Relaxed structures: Ba6Pt2PdAu

One point defect at a time was put into Ba6Pt2PdAu: Ba vacancy (site 2 of 2); Pd-on-Pt antisite (site 1 of 2); Pd interstitial. The perfect cell has 30 atoms. Its lattice was held, and the atoms relaxed.

A neutral Ba vacancy (site 2 of 2) in Ba6Pt2PdAu (R3), 30-atom cell, relaxed in r2SCAN:
29
Lattice="-3.9539 -6.8484 0 -7.9078 0 0 0 0 -22.4309" pbc="T T T"
Ba -9.077 -6.84 -22.404
Ba -5.316 -4.563 -22.386
Ba -9.176 -2.471 -22.369
Pd -7.868 -0.104 -20.64
Pt -7.86 -4.687 -20.403
Ba -10.533 -4.872 -18.603
Ba -6.646 -2.359 -18.604
Ba -2.47 -0.101 -18.581
Pt -7.857 -0.209 -16.584
Au -3.966 -2.587 -16.514
Ba -9.053 -2.55 -14.827
Ba -5.219 -0.078 -14.821
Ba -5.304 -5.082 -14.456
Pt -3.98 -2.551 -13.541
Pd -7.803 -4.855 -12.455
Ba -6.358 -2.315 -11.352
Ba -2.596 -4.213 -11.208
Au -5.641 -5.641 -10.8
Pt -7.842 -4.398 -9.539
Ba -1.159 -1.98 -7.73
Ba -9.149 -6.535 -7.57
Ba -5.296 -4.529 -7.602
Pd -3.846 -2.15 -6.01
Pt -11.767 -6.738 -5.761
Ba -2.741 -4.399 -3.904
Ba -6.316 -2.1 -3.903
Ba -2.506 -0.19 -3.847
Au -7.83 -4.552 -2.147
Pt -3.883 -2.298 -1.804

A neutral Ba vacancy (site 2 of 2) in Ba6Pt2PdAu (R3), 30-atom cell, relaxed in PBEsol:
29
Lattice="-3.8914 -6.7401 0 -7.7828 0 0 0 0 -21.8069" pbc="T T T"
Ba -8.944 -6.732 -21.786
Ba -5.221 -4.498 -21.764
Ba -9.026 -2.422 -21.748
Pd -7.743 -0.099 -20.03
Pt -7.734 -4.609 -19.844
Ba -10.362 -4.765 -18.08
Ba -6.526 -2.323 -18.082
Ba -2.449 -0.101 -18.058
Pt -7.736 -0.191 -16.149
Au -3.904 -2.534 -16.032
Ba -8.9 -2.483 -14.391
Ba -5.153 -0.046 -14.407
Ba -5.224 -5.006 -14.055
Pt -3.923 -2.493 -13.152
Pd -7.69 -4.781 -12.112
Ba -6.256 -2.262 -11.025
Ba -2.58 -4.159 -10.884
Au -5.545 -5.605 -10.519
Pt -7.707 -4.349 -9.284
Ba -1.153 -1.93 -7.559
Ba -9.006 -6.457 -7.384
Ba -5.199 -4.47 -7.388
Pd -3.779 -2.119 -5.84
Pt -11.578 -6.647 -5.603
Ba -2.682 -4.337 -3.798
Ba -6.222 -2.079 -3.796
Ba -2.462 -0.186 -3.735
Au -7.702 -4.483 -2.073
Pt -3.82 -2.264 -1.762

A neutral Pd-on-Pt antisite (site 1 of 2) in Ba6Pt2PdAu (R3), 30-atom cell, relaxed in r2SCAN:
30
Lattice="-3.9539 -6.8484 0 -7.9078 0 0 0 0 -22.4309" pbc="T T T"
Ba -9.128 -6.811 -22.416
Ba -5.353 -4.499 -22.416
Ba -9.243 -2.386 -22.416
Pd 0 0 -20.763
Pt -7.908 -4.566 -20.527
Ba -6.419 -6.715 -18.746
Ba -10.513 -4.781 -18.746
Ba -6.791 -2.202 -18.746
Au -3.954 -2.283 -17.071
Pt 0 0 -16.736
Ba -5.17 -4.525 -14.956
Ba -1.404 -2.215 -14.956
Ba -5.287 -0.109 -14.956
Pd -7.908 -4.566 -13.296
Pt -3.954 -2.283 -13.054
Ba -6.772 -6.77 -11.286
Ba -10.385 -4.447 -11.286
Ba -6.567 -2.48 -11.286
Au 0 0 -9.552
Pt -7.908 -4.566 -9.285
Ba -9.275 -6.782 -7.508
Ba -5.305 -4.641 -7.508
Ba -9.144 -2.274 -7.508
Pd -3.954 -2.283 -5.822
Pd 0 0 -5.592
Ba -2.815 -4.455 -3.78
Ba -6.404 -2.183 -3.78
Ba -2.642 -0.211 -3.78
Au -7.908 -4.566 -2.089
Pt -3.954 -2.283 -1.776

A neutral Pd-on-Pt antisite (site 1 of 2) in Ba6Pt2PdAu (R3), 30-atom cell, relaxed in PBEsol:
30
Lattice="-3.8914 -6.7401 0 -7.7828 0 0 0 0 -21.8069" pbc="T T T"
Ba -8.999 -6.716 -21.8
Ba -5.25 -4.435 -21.8
Ba -9.1 -2.329 -21.8
Pd 0 0 -20.151
Pt -7.783 -4.493 -19.988
Ba -6.339 -6.617 -18.223
Ba -10.343 -4.682 -18.223
Ba -6.666 -2.182 -18.223
Au -3.891 -2.247 -16.56
Pt 0 0 -16.296
Ba -5.107 -4.465 -14.542
Ba -1.362 -2.19 -14.542
Ba -5.205 -0.084 -14.542
Pd -7.783 -4.493 -12.877
Pt -3.891 -2.247 -12.719
Ba -6.64 -6.681 -10.968
Ba -10.249 -4.39 -10.968
Ba -6.46 -2.409 -10.968
Au 0 0 -9.224
Pt -7.783 -4.493 -9.064
Ba -9.099 -6.679 -7.301
Ba -5.232 -4.54 -7.301
Ba -9.018 -2.261 -7.301
Pd -3.891 -2.247 -5.621
Pd 0 0 -5.501
Ba -2.759 -4.405 -3.677
Ba -6.327 -2.149 -3.677
Ba -2.589 -0.187 -3.677
Au -7.783 -4.493 -2.002
Pt -3.891 -2.247 -1.758

A neutral Pd interstitial in Ba6Pt2PdAu (R3), 30-atom cell, relaxed in r2SCAN:
31
Lattice="-3.9539 -6.8484 0 -7.9078 0 0 0 0 -22.4309" pbc="T T T"
Ba -5.282 -4.377 -22.333
Ba -1.476 -2.386 -22.333
Ba -5.103 -0.085 -22.333
Pd 0 0 -20.834
Pt -7.908 -4.566 -20.591
Pd -3.954 -2.283 -20.101
Ba -6.393 -6.658 -18.795
Ba -10.477 -4.831 -18.795
Ba -6.853 -2.208 -18.795
Au -3.954 -2.283 -17.251
Pt 0 0 -16.706
Ba -5.143 -4.485 -14.989
Ba -1.452 -2.211 -14.989
Ba -5.267 -0.152 -14.989
Pd -7.908 -4.566 -13.359
Pt -3.954 -2.283 -13.029
Ba -6.788 -6.748 -11.291
Ba -10.358 -4.444 -11.291
Ba -6.577 -2.505 -11.291
Au 0 0 -9.606
Pt -7.908 -4.566 -9.261
Ba -9.312 -6.792 -7.486
Ba -5.278 -4.669 -7.486
Ba -9.134 -2.236 -7.486
Pd -3.954 -2.283 -5.787
Pt 0 0 -5.574
Ba -2.791 -4.498 -3.801
Ba -6.454 -2.182 -3.801
Ba -2.616 -0.168 -3.801
Au -7.908 -4.566 -1.988
Pt -3.954 -2.283 -1.902

A neutral Pd interstitial in Ba6Pt2PdAu (R3), 30-atom cell, relaxed in PBEsol:
31
Lattice="-3.8914 -6.7401 0 -7.7828 0 0 0 0 -21.8069" pbc="T T T"
Ba -5.065 -4.309 -21.75
Ba -1.518 -2.232 -21.75
Ba -5.091 -0.199 -21.75
Pt -7.783 -4.493 -20.301
Pd 0 0 -20.195
Pd -3.891 -2.247 -19.553
Ba -6.33 -6.506 -18.312
Ba -10.252 -4.745 -18.312
Ba -6.766 -2.229 -18.312
Au -3.891 -2.247 -16.775
Pt 0 0 -16.311
Ba -5.062 -4.423 -14.592
Ba -1.421 -2.172 -14.592
Ba -5.191 -0.145 -14.592
Pd -7.783 -4.493 -12.971
Pt -3.891 -2.247 -12.68
Ba -6.664 -6.645 -10.962
Ba -10.205 -4.387 -10.962
Ba -6.479 -2.449 -10.962
Au 0 0 -9.263
Pt -7.783 -4.493 -8.986
Ba -9.126 -6.726 -7.246
Ba -5.178 -4.54 -7.246
Ba -9.045 -2.214 -7.246
Pt 0 0 -5.455
Pd -3.891 -2.247 -5.378
Ba -2.638 -4.507 -3.669
Ba -6.475 -2.202 -3.669
Ba -2.56 -0.031 -3.669
Pt -3.891 -2.247 -2.051
Au -7.783 -4.493 -1.652
